Relaxed structures: SiC

In SiC, every Si atom was replaced by Ge or Sn. Each began in the structure of SiC, and the atoms and the lattice relaxed within its symmetry.

SiC (F-43m), relaxed in SCAN (GPAW):
{"group": "F-43m", "cell": {"a": 4.361}, "sites": [["C", "4a", 0, 0, 0], ["Si", "4c", 0.25, 0.25, 0.25]]}

GeC (F-43m), relaxed in SCAN (GPAW):
{"group": "F-43m", "cell": {"a": 4.576}, "sites": [["C", "4a", 0, 0, 0], ["Ge", "4c", 0.25, 0.25, 0.25]]}

SnC (F-43m), relaxed in SCAN (GPAW):
{"group": "F-43m", "cell": {"a": 5.041}, "sites": [["C", "4a", 0, 0, 0], ["Sn", "4c", 0.25, 0.25, 0.25]]}

GeC (F-43m), held on the lattice of SiC, relaxed in r2SCAN (VASP):
{"group": "F-43m", "cell": {"a": 4.355}, "sites": [["C", "4a", 0, 0, 0], ["Ge", "4c", 0.25, 0.25, 0.25]]}

GeC (F-43m), held on the lattice of SiC, relaxed in PBEsol (Quantum ESPRESSO):
{"group": "F-43m", "cell": {"a": 4.357}, "sites": [["C", "4a", 0, 0, 0], ["Ge", "4c", 0.25, 0.25, 0.25]]}

GeC (F-43m), held on the lattice of SiC, relaxed in SCAN (GPAW):
{"group": "F-43m", "cell": {"a": 4.361}, "sites": [["C", "4a", 0, 0, 0], ["Ge", "4c", 0.25, 0.25, 0.25]]}
